Relaxed structures: W3Mo

In W3Mo, every W atom was replaced by Ru or Ta. Each began in the structure of W3Mo, and the atoms and the lattice relaxed within its symmetry.

W3Mo (P2/m), relaxed in PBEsol (GPAW):
{"group": "P2/m", "cell": {"a": 2.735, "b": 4.443, "c": 5.218, "beta": 100.09}, "sites": [["Mo", "1g", 0.5, 0, 0.5], ["W", "1a", 0, 0, 0], ["W", "2n", 0.2516, 0.5, 0.7499]]}

Ru3Mo (Pmmm), relaxed in PBEsol (GPAW):
{"group": "Pmmm", "cell": {"a": 2.693, "b": 3.796, "c": 5.417}, "sites": [["Mo", "1c", 0, 0, 0.5], ["Ru", "1a", 0, 0, 0], ["Ru", "2t", 0.5, 0.5, 0.2434]]}

Ta3Mo (P2/m), relaxed in PBEsol (GPAW):
{"group": "P2/m", "cell": {"a": 2.842, "b": 4.55, "c": 5.358, "beta": 100.49}, "sites": [["Mo", "1g", 0.5, 0, 0.5], ["Ta", "1a", 0, 0, 0], ["Ta", "2n", 0.2684, 0.5, 0.7456]]}

Ta3Mo (P2/m), held on the lattice of W3Mo, relaxed in PBEsol (GPAW):
{"group": "P2/m", "cell": {"a": 2.735, "b": 4.443, "c": 5.218, "beta": 100.09}, "sites": [["Mo", "1g", 0.5, 0, 0.5], ["Ta", "1a", 0, 0, 0], ["Ta", "2n", 0.2637, 0.5, 0.7461]]}
